PbCdSn2Se4 (Cccm)

PbCdSn2Se4 was derived from PbCdSn2S4 (I4/mmm; itself made from PbS by substitution) by replacing S by Se, then rearranging the Sn and Pb atoms into a pattern of space group Cccm.

Method
VASP relaxed the cell in PBEsol, with PBE PAW potentials (Se, Cd, Sn_d, Pb_d), a 450 eV cutoff, Gaussian smearing of 0.1 eV. A copy was also relaxed with the machine-learned potential PET-MAD-S 1.6.

Computing times, on virtual CPUs of a shared Intel Xeon server
Method | k-points | One run
PBEsol (VASP) | 5×5×4 | not given
r2SCAN (GPAW) | 5×5×4 | 33 min on 8 CPUs
HSE06 (VASP) | 3×3×2 | not given
PET-MAD-S 1.6 | n/a | under 1 s on 1 CPU
One run is the wall time to compute the 16-atom cell from scratch, at fixed geometry with those k-points, plus any analysis of its bands, orbitals and charges, which differs between methods.

A machine-learned potential finds that this structure, once disturbed, distorts and gains at least 9 meV per atom.

Properties
Property | PBEsol | PET-MAD-S 1.6
Formation energy (eV/atom) | −0.456 | −0.521
Volume per atom (Å³) | 25.90 | 26.85
Bulk modulus (GPa) | n/a | 52

It has no band gap in PBEsol.

Stability
At 0 K, PET-MAD-S 1.6 finds it unstable, with imaginary vibration at the zone centre (down to 73i cm⁻¹). In PBEsol another ordering, of space group Fmmm, lies 7 meV/atom lower.

Structure
The crystal is orthorhombic (Cccm). Its primitive cell in fractional coordinates:
a, b, c = 7.224, 7.224, 8.398 Å; α, β, γ = 90°, 90°, 71.05°
Se 0.755 0.7665 0
Se 0.2665 0.255 0.5
Se 0.2531 0.7531 0.75
Se 0.7469 0.2469 0.25
Se 0.245 0.2335 0
Se 0.7335 0.745 0.5
Se 0.7469 0.2469 0.75
Se 0.2531 0.7531 0.25
Cd 0 0 0
Cd 0.5 0.5 0.5
Sn 0.5 0 0.75
Sn 0.5 0 0.25
Sn 0.5 0.5 0
Sn 0 0 0.5
Pb 0 0.5 0.25
Pb 0 0.5 0.75

Cd has 6 Se at 2.81 to 2.97 Å; Sn has 6 Se at 2.90 to 3.07 Å; Pb has 6 Se at 2.98 to 3.01 Å.